NaTlMnH6 (F-43m)

This crystal was built from K2MnH6 (Fm-3m) by replacing 50% of the K by Na in an ordered pattern, then replacing K by Tl.

Method
PBEsol: plane-wave DFT (VASP), gave the structure
HSE06: hybrid DFT (VASP), at the PBEsol geometry
MACE-MPA-0: machine-learned potential, relaxed for itself

Computing times, on virtual CPUs of a shared Intel Xeon server
Method | k-points | One run
PBEsol (VASP) | 5×5×5 | not given
rSCAN (GPAW) | 5×5×5 | 2.3 min on 2 CPUs
TASK (VASP) | 5×5×5 | not given
HSE06 (VASP) | 3×3×3 | not given
RPA@r2SCAN (VASP) | n/a | not given
MACE-MPA-0 | n/a | under 1 s on 1 CPU
PBEsol+DMFT (w2dynamics) | 12×12×12 | not given
One run is the wall time to compute the 9-atom cell from scratch, at fixed geometry with those k-points, plus any analysis of its bands, orbitals and charges, which differs between methods. The RPA's time for a cell covers about twenty starts of its program, on the primitive cell and several k-meshes, which count as one run. DMFT's k-points and times are for primitive cells, which can have fewer atoms, and one run covers its bands and all the iterations of its loop.

A machine-learned potential finds that this structure, once disturbed, distorts and gains at least 63 meV per atom. Spin-orbit coupling is left out of the properties listed below, though the crystal holds Tl. The formation energy's elemental references include antiferromagnetic fcc Mn. Bulk NaTlMnH6 was computed with parallel spins. At its relaxed geometry under PBEsol, the lower of two antiparallel starts ends about 90 meV per magnetic atom lower, so the moment, gap and stability given are not the ground state's.

Structure
data_NaTlMnH6
_symmetry_space_group_name_H-M 'F-43m'
_symmetry_Int_Tables_number 216
_cell_length_a 7.475
_cell_length_b 7.475
_cell_length_c 7.475
_cell_angle_alpha 90
_cell_angle_beta 90
_cell_angle_gamma 90
loop_
_atom_site_label
_atom_site_fract_x
_atom_site_fract_y
_atom_site_fract_z
H1 0 0 0.2199
Na1 0.25 0.25 0.75
Tl1 0.25 0.25 0.25
Mn1 0 0 0

Mn has 6 H at 1.64 Å.

Properties
Band gap (eV): PBEsol gives 0.07, HSE06 gives 1.59
Formation energy (eV/atom): PBEsol gives 0.119, MACE-MPA-0 gives 0.067
Spin moment per atom (μB): PBEsol gives 0.33, HSE06 gives 0.33
Volume per atom (Å³): PBEsol gives 11.60, MACE-MPA-0 gives 12.03

The PBEsol gap is so narrow that the bands may be crossed or inverted. Dynamical mean-field theory (PBEsol+DMFT in w2dynamics; U = 6 eV and J = 0.76 eV on Mn d) describes the paramagnet at 600 K. Such results depend on U and J, and a gap is typically 0.6 eV off. The paramagnet is an insulator, whose states are 5% Mn d just below the gap and 82% just above. It has a gap of about 1.3 eV and unscreened d moments of up to 3.2 μB.

Stability
At 0 K, PBEsol finds it unstable in this magnetic order. In PBEsol it is unstable against its elements. The RPA's numerical error is about 5 meV per atom in a crystal with a clear gap and 15 in one without (40 in a magnetic metal), or at times three times that, so it doesn't resolve smaller differences. Its formation energies count from magnetic elements whose own energies can be 0.1 to 0.2 eV per atom off. In RPA@r2SCAN (VASP), at the PBEsol geometry and so with some strain energy, this crystal's formation energy from the elements is 0.145 eV/atom.